AsSCl (P21/m)

This crystal was built from AsSBr (P21/m) by replacing Br by Cl.

VASP relaxed the cell in HSE06+D3, with PBE PAW potentials (S, Cl, As), a 370 eV cutoff, Gaussian smearing of 0.02 eV, 25% exact exchange screened at 0.2 1/Å, and energies, forces and stresses corrected to twice the k-points along each axis by r2SCAN's change. That geometry also served for RPA@r2SCAN (VASP). A copy was also relaxed with r2SCAN+D3(BJ) (our DFT code).

Computing times, on virtual CPUs of a shared AMD EPYC server
Method | k-points | One run
HSE06+D3 (VASP) | 3×4×3 | not given
r2SCAN+D3(BJ) (our DFT code) | 4×7×4 | 28 s on 1 CPU
r2SCAN+D4 (VASP) | 4×7×4 | not given
DD-RSH-CAM (VASP) | 2×4×2 | not given
RPA@r2SCAN (VASP) | n/a | not given
One run is the wall time to compute the 6-atom cell from scratch, at fixed geometry with those k-points, plus any analysis of its bands, orbitals and charges, which differs between methods. One run of DD-RSH-CAM (VASP) leaves out the run for its permittivity. Semilocal runs correct the energies, forces and stresses of HSE06+D3 (VASP) for a coarse k-mesh, and a single run's time leaves them out. The RPA's time for a cell covers about twenty starts of its program, on the primitive cell and several k-meshes, which count as one run.

The formation energy's elemental references include the S8 molecule. The RPA's numerical error is about 5 meV per atom in a crystal with a clear gap and 15 in one without, or at times three times that, so it doesn't resolve smaller differences. HSE06+D3 (VASP): In tests on layered crystals, this functional mostly had a layer's own lattice within 1%, but put the layers 2 to 3% too far apart. The HSE06+D3 k-mesh is coarse, which can put its gap about 0.05 eV off.

Method | Band gap (eV) | Formation energy (eV/atom) | Volume per atom (Å³) | Harmonic-mean electron mass (m_e)
HSE06+D3 | 1.93 | n/a | 24.25 | n/a
r2SCAN+D3(BJ) | 1.34 | −0.461 | 23.40 | 0.446
RPA@r2SCAN | n/a | −0.415 | n/a | n/a

The cohesive energies that follow leave out zero-point motion and spin-orbit coupling. Auxiliary-field quantum Monte Carlo (AFQMC, in our DFT code with VASP) gives a cohesive energy of 2.84 ± 0.08 eV/atom at the HSE06+D3 geometry, while PBEsol gives 3.20, r2SCAN gives 2.77, Hartree-Fock gives 0.81 and the RPA on Hartree-Fock's orbitals gives 2.32.

At 0 K, HSE06+D3 finds it unstable, with imaginary vibration at the zone centre (down to 120i cm⁻¹), though rVV10 in our DFT code finds no imaginary vibration at the zone centre.

data_AsSCl
_symmetry_space_group_name_H-M 'P21/m'
_symmetry_Int_Tables_number 11
_cell_length_a 5.978
_cell_length_b 3.638
_cell_length_c 6.69
_cell_angle_alpha 90
_cell_angle_beta 90.06
_cell_angle_gamma 90
loop_
_atom_site_label
_atom_site_fract_x
_atom_site_fract_y
_atom_site_fract_z
S1 0.2757 0.25 0.0615
As1 0.5049 0.75 0.2155
Cl1 0.7663 0.25 0.3673